Relaxed structures: LaCo4B

The amount of Ni in LaCo4B was varied, by putting it in place of one Co atom (6-fold site) in cells of 36 and 12 atoms. In each cell the atoms and the lattice relaxed.

LaCo4B (P6/mmm), spin-polarized, relaxed in HSE12s (doubtful):
{"group": "P6/mmm", "cell": {"a": 5.591, "c": 6.826}, "sites": [["B", "2d", "1/3", "2/3", 0.5], ["Co", "2c", "1/3", "2/3", 0], ["Co", "6i", 0, 0.5, 0.2925], ["La", "1a", 0, 0, 0], ["La", "1b", 0, 0, 0.5]]}

Ni substituting for Co (6-fold site) in LaCo4B (P6/mmm), 4.17% Ni, spin-polarized, relaxed in PBEsol:
{"group": "R32", "cell": {"a": 8.76, "c": 20.201}, "sites": [["B", "3a", 0, 0, 0], ["B", "6c", 0, 0, 0.3344], ["B", "9d", 0, 0.3332, 0], ["Co", "6c", 0, 0, 0.1668], ["Co", "9e", 0, 0.3449, 0.5], ["Co", "18f", 0.0002, 0.168, 0.5965], ["Co", "18f", 0.0016, 0.167, 0.9298], ["Co", "18f", 0.0019, 0.1668, 0.7367], ["La", "9d", 0, 0.6661, 0], ["La", "9e", 0, 0.6761, 0.5], ["Ni", "3b", 0, 0, 0.5]]}

Ni substituting for Co (6-fold site) in LaCo4B (P6/mmm), 4.17% Ni, spin-polarized, relaxed in HSE06 (doubtful):
{"group": "R32", "cell": {"a": 9.166, "c": 20.95}, "sites": [["B", "3a", 0, 0, 0], ["B", "6c", 0, 0, 0.3331], ["B", "9d", 0, 0.3325, 0], ["Co", "6c", 0, 0, 0.1625], ["Co", "9e", 0, 0.341, 0.5], ["Co", "18f", 0.0001, 0.1662, 0.9305], ["Co", "18f", 0.0014, 0.1671, 0.5984], ["Co", "18f", 0.0018, 0.1683, 0.7372], ["La", "9d", 0, 0.6659, 0], ["La", "9e", 0, 0.6894, 0.5], ["Ni", "3b", 0, 0, 0.5]]}

Ni substituting for Co (6-fold site) in LaCo4B (P6/mmm), 4.17% Ni, spin-polarized, relaxed in HSE12s (doubtful):
{"group": "R32", "cell": {"a": 9.469, "c": 21.01}, "sites": [["B", "3a", 0, 0, 0], ["B", "6c", 0, 0, 0.3344], ["B", "9d", 0, 0.3338, 0], ["Co", "6c", 0, 0, 0.171], ["Co", "9e", 0, 0.3356, 0.5], ["Co", "18f", 0.0008, 0.1668, 0.2646], ["Co", "18f", 0.0012, 0.1689, 0.4024], ["Co", "18f", 0.0018, 0.1686, 0.9305], ["La", "9d", 0, 0.669, 0], ["La", "9e", 0, 0.6757, 0.5], ["Ni", "3b", 0, 0, 0.5]]}

Ni substituting for Co (6-fold site) in LaCo4B (P6/mmm), 12.5% Ni, spin-polarized, relaxed in PBEsol:
12
Lattice="5.0519 0 0 -2.5259 4.3751 0 0 0 6.7458" pbc="T T T"
La 0 0 0
Co 2.526 1.458 0
Ni 0 2.917 0
Co -1.261 2.188 1.956
Co 1.261 2.188 1.956
Co 0 4.373 1.956
La 0 0 3.373
B 2.526 1.458 3.373
B 0 2.917 3.373
Co -1.261 2.188 4.79
Co 1.261 2.188 4.79
Co 0 4.373 4.79

Ni substituting for Co (6-fold site) in LaCo4B (P6/mmm), 12.5% Ni, spin-polarized, relaxed in HSE06 (doubtful):
12
Lattice="5.2069 0 0 -2.6035 4.5093 0 0 0 7.0137" pbc="T T T"
La 0 0 0
Co 2.603 1.503 0
Ni 0 3.006 0
Co 2.603 0.013 2.032
Co 1.313 2.248 2.032
Co 3.894 2.248 2.032
La 0 0 3.507
B 2.603 1.503 3.507
B 0 3.006 3.507
Co 2.603 0.013 4.982
Co 1.313 2.248 4.982
Co 3.894 2.248 4.982
